Mn6ZnAlC2 (P4/mmm)

This crystal was modelled from Mn6ZnGaC2 (P4/mmm; itself made from Mn3ZnC by substitution) by replacing Ga by Al.

How was it computed?
VASP relaxed the cell in PBEsol, with PBE PAW potentials (C, Al, Mn_pv, Zn), a 520 eV cutoff, Gaussian smearing of 0.1 eV. A copy was also relaxed with the machine-learned potential MACE-MPA-0.

Computing times, on virtual CPUs of a shared server
Method | k-points | One run
PBEsol (VASP) | 8×8×4 | 1.7 min on 8 CPUs
MACE-MPA-0 | n/a | under 1 s on 1 CPU
One run is the wall time to compute the 10-atom cell from scratch, at fixed geometry with those k-points, plus any analysis of its bands, orbitals and charges, which differs between methods.

The density of states is a broadened average over interpolated bands, and can be 20% or more from the value at the Fermi level itself. The formation energy's elemental references include diamond-cubic C and antiferromagnetic fcc Mn. The spins were started parallel, and another order may lie lower.

Where are the atoms?
data_Mn6ZnAlC2
_symmetry_space_group_name_H-M 'P4/mmm'
_symmetry_Int_Tables_number 123
_cell_length_a 3.768
_cell_length_b 3.768
_cell_length_c 7.591
_cell_angle_alpha 90
_cell_angle_beta 90
_cell_angle_gamma 90
loop_
_atom_site_label
_atom_site_fract_x
_atom_site_fract_y
_atom_site_fract_z
C1 0.5 0.5 0.2485
Mn1 0.5 0.5 0
Mn2 0 0.5 0.2427
Mn3 0.5 0.5 0.5
Zn1 0 0 0.5
Al1 0 0 0

What does the calculation predict?
Property | PBEsol | MACE-MPA-0
Formation energy (eV/atom) | −0.152 | −0.171
Spin moment per atom (μB) | 0.94 | n/a
Volume per atom (Å³) | 10.78 | 11.44
Bulk modulus (GPa) | n/a | 158
Density of states at E_F (states/eV per atom) | 0.81 | n/a

It has no band gap in PBEsol, and the states at the Fermi level are mainly Mn d.

What is known of its stability?
At 0 K, MACE-MPA-0 finds no imaginary vibration in a supercell of 40 atoms.